Relaxed structures: Ti3Se4

In Ti3Se4, one Ti atom in 12 was replaced by Al, Rh or Ir. All runs used one cell of 28 atoms, in which the atoms and the lattice relaxed.

Al substituting for Ti in Ti3Se4 (P63/m), 1 in 12, relaxed in r2SCAN:
28
Lattice="0 0 7.2352 9.8731 0.0099 0 -4.928 8.5436 0" pbc="T T T"
Se 6.424 0.436 0.904
Al 3.981 0.994 0.904
Se 1.99 2.607 0.904
Ti 6.861 3.156 0.904
Ti 3.822 4.425 0.904
Se 6.186 5.6 0.904
Se 0.047 5.715 0.904
Se 4.945 2.855 2.693
Se -1.235 2.983 2.701
Ti 1.136 4.195 2.739
Ti -1.857 5.457 2.665
Se 2.994 5.973 2.734
Ti 0.776 7.381 2.828
Se -1.703 8.153 2.763
Se 6.678 0.432 4.522
Ti 4.227 1.17 4.522
Se 2.005 2.601 4.522
Ti 6.823 3.06 4.522
Ti 3.868 4.363 4.522
Se 6.238 5.539 4.522
Se -0.031 5.657 4.522
Ti 0.776 7.381 6.216
Se -1.235 2.983 6.343
Ti 1.136 4.195 6.305
Se 2.994 5.973 6.31
Se -1.703 8.153 6.281
Se 4.945 2.855 6.351
Ti -1.857 5.457 6.379

Al substituting for Ti in Ti3Se4 (P63/m), 1 in 12, relaxed in PBEsol:
28
Lattice="0 0 7.0632 9.775 -0.005 0 -4.8919 8.4725 0" pbc="T T T"
Se 6.433 0.458 0.883
Al 3.975 0.978 0.883
Se 1.958 2.533 0.883
Ti 6.793 3.121 0.883
Ti 3.747 4.374 0.883
Se 6.083 5.538 0.883
Se 0.035 5.659 0.883
Se 4.889 2.82 2.627
Se -1.19 2.953 2.639
Ti -1.855 5.398 2.607
Ti 1.147 4.152 2.662
Se 2.947 5.956 2.667
Ti 0.745 7.338 2.733
Se -1.732 8.042 2.704
Se 6.624 0.444 4.414
Ti 4.181 1.128 4.414
Se 1.981 2.533 4.414
Ti 6.764 3.043 4.414
Ti 3.789 4.32 4.414
Se 6.128 5.491 4.414
Se -0.027 5.606 4.414
Ti 0.745 7.338 6.096
Se -1.732 8.042 6.125
Se 4.889 2.82 6.202
Se -1.19 2.953 6.19
Ti 1.147 4.152 6.167
Ti -1.855 5.398 6.222
Se 2.947 5.956 6.162

Rh substituting for Ti in Ti3Se4 (P63/m), 1 in 12, relaxed in r2SCAN:
28
Lattice="0 0 7.1989 9.8717 -0.0186 0 -4.9517 8.5399 0" pbc="T T T"
Se 6.842 0.347 0.9
Rh 4.425 0.932 0.9
Se 1.869 2.598 0.9
Ti 6.761 3.008 0.9
Ti 3.804 4.294 0.9
Se 6.163 5.512 0.9
Se -0.023 5.732 0.9
Se 4.919 2.808 2.701
Se -1.294 3.039 2.699
Ti 1.084 4.179 2.67
Ti -1.898 5.512 2.68
Se 2.956 5.915 2.703
Ti 0.748 7.468 2.652
Se -1.706 8.144 2.703
Se 6.625 0.412 4.499
Ti 4.134 1.101 4.499
Se 1.922 2.588 4.499
Ti 6.764 3.042 4.499
Ti 3.79 4.328 4.499
Se 6.188 5.554 4.499
Se -0.005 5.718 4.499
Se 4.919 2.808 6.297
Se -1.294 3.039 6.3
Ti 1.084 4.179 6.328
Ti -1.898 5.512 6.319
Se 2.956 5.915 6.295
Ti 0.748 7.468 6.346
Se -1.706 8.144 6.296

Rh substituting for Ti in Ti3Se4 (P63/m), 1 in 12, relaxed in PBEsol:
28
Lattice="0 0 7.0194 9.7805 0.0135 0 -4.8784 8.4153 0" pbc="T T T"
Se 6.727 0.415 0.877
Rh 4.303 0.971 0.877
Se 1.903 2.491 0.877
Ti 6.754 3.032 0.877
Ti 3.752 4.278 0.877
Se 6.08 5.492 0.877
Se -0.006 5.645 0.877
Se 4.9 2.807 2.627
Se -1.202 2.959 2.629
Ti 1.135 4.127 2.598
Ti -1.872 5.392 2.61
Se 2.936 5.909 2.635
Ti 0.735 7.377 2.596
Se -1.714 8.011 2.65
Se 6.594 0.445 4.387
Ti 4.125 1.099 4.387
Se 1.94 2.519 4.387
Ti 6.751 3.03 4.387
Ti 3.751 4.289 4.387
Se 6.111 5.506 4.387
Se 0.009 5.629 4.387
Se 4.9 2.807 6.148
Se -1.202 2.959 6.145
Se 2.936 5.909 6.139
Se -1.714 8.011 6.124
Ti 1.135 4.127 6.176
Ti -1.872 5.392 6.164
Ti 0.735 7.377 6.178

Ir substituting for Ti in Ti3Se4 (P63/m), 1 in 12, relaxed in r2SCAN:
28
Lattice="0 0 7.1871 9.8813 -0.0297 0 -4.9657 8.5399 0" pbc="T T T"
Se 6.92 0.325 0.898
Ir 4.525 0.873 0.898
Se 1.826 2.592 0.898
Ti 6.77 2.999 0.898
Ti 3.786 4.278 0.898
Se 6.154 5.494 0.898
Se -0.032 5.726 0.898
Ti 0.732 7.48 2.643
Se 4.921 2.792 2.685
Se -1.302 3.043 2.7
Ti 1.077 4.174 2.674
Ti -1.91 5.508 2.669
Se 2.946 5.907 2.698
Se -1.73 8.169 2.67
Se 6.639 0.408 4.492
Ti 4.148 1.1 4.492
Se 1.916 2.577 4.492
Ti 6.758 3.032 4.492
Ti 3.778 4.321 4.492
Se 6.182 5.546 4.492
Se -0.02 5.73 4.492
Se 4.921 2.792 6.299
Se -1.302 3.043 6.284
Ti 1.077 4.174 6.31
Ti -1.91 5.508 6.315
Se 2.946 5.907 6.286
Ti 0.732 7.48 6.341
Se -1.73 8.169 6.314

Ir substituting for Ti in Ti3Se4 (P63/m), 1 in 12, relaxed in PBEsol:
28
Lattice="0 0 6.9891 9.7964 0.0526 0 -4.8523 8.3849 0" pbc="T T T"
Se 6.694 0.461 0.874
Ir 4.255 0.994 0.874
Se 1.967 2.473 0.874
Ti 6.813 3.091 0.874
Ti 3.769 4.313 0.874
Se 6.105 5.531 0.874
Se 0.013 5.626 0.874
Se 4.941 2.834 2.606
Se -1.161 2.928 2.617
Ti 1.171 4.121 2.593
Ti -1.854 5.352 2.594
Se 2.95 5.928 2.624
Ti 0.734 7.376 2.584
Se -1.719 8.001 2.644
Se 6.611 0.455 4.368
Ti 4.153 1.116 4.368
Se 1.975 2.517 4.368
Ti 6.804 3.036 4.368
Ti 3.769 4.302 4.368
Se 6.141 5.51 4.368
Se 0.023 5.619 4.368
Se 4.941 2.834 6.131
Se -1.161 2.928 6.12
Ti 1.171 4.121 6.144
Ti -1.854 5.352 6.142
Se 2.95 5.928 6.112
Se -1.719 8.001 6.092
Ti 0.734 7.376 6.153
